Relaxed structures: Mn2Fe2PtNi5

A uniaxial stress strained Mn2Fe2PtNi5 along [001]. Positive strain is tensile. The atoms and the rest of the lattice relaxed, so that the only stress is the imposed one.

Mn2Fe2PtNi5 (P4mm), -1% uniaxial strain along [001], spin-polarized, relaxed in PBE:
{"group": "P4mm", "cell": {"a": 2.667, "c": 17.133}, "sites": [["Fe", "1a", 0, 0, 0.0027], ["Fe", "1a", 0, 0, 0.3937], ["Mn", "1a", 0, 0, 0.198], ["Mn", "1a", 0, 0, 0.8069], ["Ni", "1b", 0.5, 0.5, 0.0987], ["Ni", "1b", 0.5, 0.5, 0.2973], ["Ni", "1b", 0.5, 0.5, 0.4891], ["Ni", "1b", 0.5, 0.5, 0.7082], ["Ni", "1b", 0.5, 0.5, 0.9067], ["Pt", "1a", 0, 0, 0.5988]]}

Mn2Fe2PtNi5 (P4mm), -0.5% uniaxial strain along [001], spin-polarized, relaxed in PBE:
{"group": "P4mm", "cell": {"a": 2.661, "c": 17.22}, "sites": [["Fe", "1a", 0, 0, 0.0027], ["Fe", "1a", 0, 0, 0.3936], ["Mn", "1a", 0, 0, 0.198], ["Mn", "1a", 0, 0, 0.8069], ["Ni", "1b", 0.5, 0.5, 0.0987], ["Ni", "1b", 0.5, 0.5, 0.2973], ["Ni", "1b", 0.5, 0.5, 0.4892], ["Ni", "1b", 0.5, 0.5, 0.7081], ["Ni", "1b", 0.5, 0.5, 0.9067], ["Pt", "1a", 0, 0, 0.5988]]}

Mn2Fe2PtNi5 (P4mm), +0.5% uniaxial strain along [001], spin-polarized, relaxed in PBE:
{"group": "P4mm", "cell": {"a": 2.649, "c": 17.393}, "sites": [["Fe", "1a", 0, 0, 0.0026], ["Fe", "1a", 0, 0, 0.3936], ["Mn", "1a", 0, 0, 0.198], ["Mn", "1a", 0, 0, 0.8069], ["Ni", "1b", 0.5, 0.5, 0.0987], ["Ni", "1b", 0.5, 0.5, 0.2973], ["Ni", "1b", 0.5, 0.5, 0.4895], ["Ni", "1b", 0.5, 0.5, 0.7079], ["Ni", "1b", 0.5, 0.5, 0.9067], ["Pt", "1a", 0, 0, 0.5988]]}

Mn2Fe2PtNi5 (P4mm), +1% uniaxial strain along [001], spin-polarized, relaxed in PBE:
{"group": "P4mm", "cell": {"a": 2.644, "c": 17.479}, "sites": [["Fe", "1a", 0, 0, 0.0026], ["Fe", "1a", 0, 0, 0.3937], ["Mn", "1a", 0, 0, 0.198], ["Mn", "1a", 0, 0, 0.8069], ["Ni", "1b", 0.5, 0.5, 0.0987], ["Ni", "1b", 0.5, 0.5, 0.2973], ["Ni", "1b", 0.5, 0.5, 0.4896], ["Ni", "1b", 0.5, 0.5, 0.7077], ["Ni", "1b", 0.5, 0.5, 0.9066], ["Pt", "1a", 0, 0, 0.5988]]}

Mn2Fe2PtNi5 (P4mm), +1% uniaxial strain along [001], other dimensions held, spin-polarized, relaxed in PBE:
{"group": "P4mm", "cell": {"a": 2.655, "c": 17.479}, "sites": [["Fe", "1a", 0, 0, 0.0026], ["Fe", "1a", 0, 0, 0.3937], ["Mn", "1a", 0, 0, 0.198], ["Mn", "1a", 0, 0, 0.8068], ["Ni", "1b", 0.5, 0.5, 0.0987], ["Ni", "1b", 0.5, 0.5, 0.2974], ["Ni", "1b", 0.5, 0.5, 0.4896], ["Ni", "1b", 0.5, 0.5, 0.7076], ["Ni", "1b", 0.5, 0.5, 0.9067], ["Pt", "1a", 0, 0, 0.5988]]}
